Relaxed structures: Y2GeSiO7

Biaxial strain was applied to Y2GeSiO7 in the (010) plane. Positive strain is tensile. Indices refer to the conventional cell of the ordered crystal (Cm). The atoms and the rest of the lattice relaxed, so that the only stress is the imposed one.

Y2GeSiO7 (Cm), -1% biaxial strain in the (010) plane, relaxed in PBE (VASP):
{"group": "Cm", "cell": {"a": 6.914, "b": 9.252, "c": 4.844, "beta": 102.22}, "sites": [["Ge", "2a", 0.2766, 0.5, 0.5944], ["O", "2a", 0.0116, 0, 0.509], ["O", "2a", 0.1114, 0.5, 0.266], ["O", "2a", 0.3931, 0, 0.7048], ["O", "4b", 0.2331, 0.1474, 0.2183], ["O", "4b", 0.2606, 0.3409, 0.7885], ["Si", "2a", 0.2234, 0, 0.4087], ["Y", "4b", 0.4982, 0.192, 0.0018]]}

Y2GeSiO7 (Cm), -0.5% biaxial strain in the (010) plane, relaxed in PBE (VASP):
{"group": "Cm", "cell": {"a": 6.949, "b": 9.201, "c": 4.868, "beta": 102.22}, "sites": [["Ge", "2a", 0.2772, 0.5, 0.5929], ["O", "2a", 0.0111, 0, 0.5067], ["O", "2a", 0.1116, 0.5, 0.2668], ["O", "2a", 0.3915, 0, 0.7052], ["O", "4b", 0.2339, 0.1479, 0.2192], ["O", "4b", 0.2604, 0.3409, 0.7884], ["Si", "2a", 0.2233, 0, 0.4095], ["Y", "4b", 0.4983, 0.1924, 0.0018]]}

Y2GeSiO7 (Cm), +0.5% biaxial strain in the (010) plane, relaxed in PBE (VASP):
{"group": "Cm", "cell": {"a": 7.019, "b": 9.101, "c": 4.917, "beta": 102.22}, "sites": [["Ge", "2a", 0.2781, 0.5, 0.5901], ["O", "2a", 0.0104, 0, 0.5033], ["O", "2a", 0.1123, 0.5, 0.268], ["O", "2a", 0.3886, 0, 0.7057], ["O", "4b", 0.2351, 0.1488, 0.221], ["O", "4b", 0.26, 0.3407, 0.7881], ["Si", "2a", 0.2231, 0, 0.4113], ["Y", "4b", 0.4986, 0.1932, 0.0017]]}

Y2GeSiO7 (Cm), +1% biaxial strain in the (010) plane, relaxed in PBE (VASP):
{"group": "Cm", "cell": {"a": 7.054, "b": 9.053, "c": 4.942, "beta": 102.22}, "sites": [["Ge", "2a", 0.2785, 0.5, 0.5887], ["O", "2a", 0.0101, 0, 0.5021], ["O", "2a", 0.1127, 0.5, 0.2685], ["O", "2a", 0.3874, 0, 0.7059], ["O", "4b", 0.2356, 0.1493, 0.2219], ["O", "4b", 0.2598, 0.3406, 0.7878], ["Si", "2a", 0.223, 0, 0.4122], ["Y", "4b", 0.4988, 0.1937, 0.0016]]}

Y2GeSiO7 (Cm), +1% biaxial strain in the (010) plane, other dimensions held, relaxed in PBE (VASP):
{"group": "Cm", "cell": {"a": 7.054, "b": 9.149, "c": 4.942, "beta": 102.22}, "sites": [["Ge", "2a", 0.2791, 0.5, 0.5906], ["O", "2a", 0.01, 0, 0.5019], ["O", "2a", 0.1127, 0.5, 0.2696], ["O", "2a", 0.3872, 0, 0.7047], ["O", "4b", 0.2344, 0.1483, 0.2203], ["O", "4b", 0.2612, 0.3416, 0.7895], ["Si", "2a", 0.2223, 0, 0.4104], ["Y", "4b", 0.4987, 0.1925, 0.0016]]}
